Relaxed structures: Mg3YZn3

One point defect at a time was put into Mg3YZn3: Y vacancy; Mg-on-Y antisite. The perfect cell has 28 atoms. Its lattice was held, and the atoms relaxed.

Mg3YZn3 (P63/m), relaxed in PBEsol (VASP):
{"group": "P6_3/m", "cell": {"a": 8.334, "c": 4.55}, "sites": [["Mg", "6h", 0.0204, 0.7675, 0.75], ["Y", "2c", "1/3", "2/3", 0.25], ["Zn", "6h", 0.0781, 0.4755, 0.75]]}

Mg3YZn3 (P63/m), relaxed in LDA (our DFT code):
{"group": "P6_3/m", "cell": {"a": 8.242, "c": 4.472}, "sites": [["Mg", "6h", 0.0228, 0.7678, 0.75], ["Y", "2c", "1/3", "2/3", 0.25], ["Zn", "6h", 0.0772, 0.4755, 0.75]]}

Mg3YZn3 (P63/m), relaxed in SOGGA (VASP):
{"group": "P6_3/m", "cell": {"a": 8.291, "c": 4.559}, "sites": [["Mg", "6h", 0.0183, 0.7679, 0.75], ["Y", "2c", "1/3", "2/3", 0.25], ["Zn", "6h", 0.0793, 0.4771, 0.75]]}

A neutral Y vacancy in Mg3YZn3 (P63/m), 28-atom cell, relaxed in r2SCAN (our DFT code):
{"group": "P-6", "cell": {"a": 8.427, "c": 9.1}, "sites": [["Mg", "3j", 0.4134, 0.0613, 0], ["Mg", "3k", 0.4157, 0.0636, 0.5], ["Mg", "6l", 0.4282, 0.3128, 0.2543], ["Y", "1b", 0, 0, 0.5], ["Y", "2h", "1/3", "2/3", 0.2392], ["Zn", "3j", 0.0917, 0.7311, 0], ["Zn", "3k", 0.1254, 0.7216, 0.5], ["Zn", "6l", 0.067, 0.2201, 0.2324]]}

A neutral Y vacancy in Mg3YZn3 (P63/m), 28-atom cell, relaxed in PBEsol (VASP):
{"group": "P-6", "cell": {"a": 8.334, "c": 9.099}, "sites": [["Mg", "3j", 0.4123, 0.0639, 0], ["Mg", "3k", 0.4195, 0.0716, 0.5], ["Mg", "6l", 0.4306, 0.317, 0.2542], ["Y", "1b", 0, 0, 0.5], ["Y", "2h", "1/3", "2/3", 0.2339], ["Zn", "3j", 0.0888, 0.7304, 0], ["Zn", "3k", 0.1359, 0.7221, 0.5], ["Zn", "6l", 0.066, 0.2207, 0.2337]]}

A neutral Y vacancy in Mg3YZn3 (P63/m), 28-atom cell, relaxed in LDA (our DFT code):
{"group": "P-6", "cell": {"a": 8.242, "c": 8.943}, "sites": [["Mg", "3j", 0.4095, 0.06, 0], ["Mg", "3k", 0.4142, 0.0643, 0.5], ["Mg", "6l", 0.4305, 0.3147, 0.2538], ["Y", "1b", 0, 0, 0.5], ["Y", "2h", "1/3", "2/3", 0.2393], ["Zn", "3j", 0.0901, 0.7281, 0], ["Zn", "3k", 0.1252, 0.7206, 0.5], ["Zn", "6l", 0.0678, 0.2188, 0.2321]]}

A neutral Y vacancy in Mg3YZn3 (P63/m), 28-atom cell, relaxed in SOGGA (VASP):
{"group": "P-6", "cell": {"a": 8.291, "c": 9.117}, "sites": [["Mg", "3j", 0.4149, 0.0672, 0], ["Mg", "3k", 0.4231, 0.0777, 0.5], ["Mg", "6l", 0.4308, 0.3194, 0.2546], ["Y", "1b", 0, 0, 0.5], ["Y", "2h", "1/3", "2/3", 0.2289], ["Zn", "3j", 0.0867, 0.7338, 0], ["Zn", "3k", 0.1451, 0.723, 0.5], ["Zn", "6l", 0.0643, 0.2207, 0.2342]]}

A neutral Mg-on-Y antisite in Mg3YZn3 (P63/m), 28-atom cell, relaxed in r2SCAN (our DFT code):
{"group": "P-6", "cell": {"a": 8.427, "c": 9.1}, "sites": [["Mg", "1a", 0, 0, 0], ["Mg", "3j", 0.4163, 0.0626, 0], ["Mg", "3k", 0.4156, 0.0636, 0.5], ["Mg", "6l", 0.4273, 0.3119, 0.2522], ["Y", "1b", 0, 0, 0.5], ["Y", "2h", "1/3", "2/3", 0.2477], ["Zn", "3j", 0.1079, 0.7272, 0], ["Zn", "3k", 0.1165, 0.7208, 0.5], ["Zn", "6l", 0.0729, 0.2406, 0.2423]]}

A neutral Mg-on-Y antisite in Mg3YZn3 (P63/m), 28-atom cell, relaxed in PBEsol (VASP):
{"group": "P-6", "cell": {"a": 8.334, "c": 9.099}, "sites": [["Mg", "1a", 0, 0, 0], ["Mg", "3j", 0.4174, 0.0673, 0], ["Mg", "3k", 0.4188, 0.0704, 0.5], ["Mg", "6l", 0.4292, 0.3158, 0.2518], ["Y", "1b", 0, 0, 0.5], ["Y", "2h", "1/3", "2/3", 0.2464], ["Zn", "3j", 0.1115, 0.7266, 0], ["Zn", "3k", 0.1229, 0.7221, 0.5], ["Zn", "6l", 0.071, 0.2401, 0.2429]]}

A neutral Mg-on-Y antisite in Mg3YZn3 (P63/m), 28-atom cell, relaxed in LDA (our DFT code):
{"group": "P-6", "cell": {"a": 8.242, "c": 8.943}, "sites": [["Mg", "1a", 0, 0, 0], ["Mg", "3j", 0.415, 0.0622, 0], ["Mg", "3k", 0.4164, 0.0656, 0.5], ["Mg", "6l", 0.4287, 0.3131, 0.2518], ["Y", "1b", 0, 0, 0.5], ["Y", "2h", "1/3", "2/3", 0.2468], ["Zn", "3j", 0.1075, 0.7265, 0], ["Zn", "3k", 0.1199, 0.7215, 0.5], ["Zn", "6l", 0.0732, 0.2399, 0.2426]]}

A neutral Mg-on-Y antisite in Mg3YZn3 (P63/m), 28-atom cell, relaxed in SOGGA (VASP):
{"group": "P-6", "cell": {"a": 8.291, "c": 9.117}, "sites": [["Mg", "1a", 0, 0, 0], ["Mg", "3j", 0.4185, 0.0709, 0], ["Mg", "3k", 0.4227, 0.0764, 0.5], ["Mg", "6l", 0.4298, 0.3182, 0.2519], ["Y", "1b", 0, 0, 0.5], ["Y", "2h", "1/3", "2/3", 0.2435], ["Zn", "3j", 0.1117, 0.7275, 0], ["Zn", "3k", 0.1303, 0.7242, 0.5], ["Zn", "6l", 0.0698, 0.239, 0.2433]]}
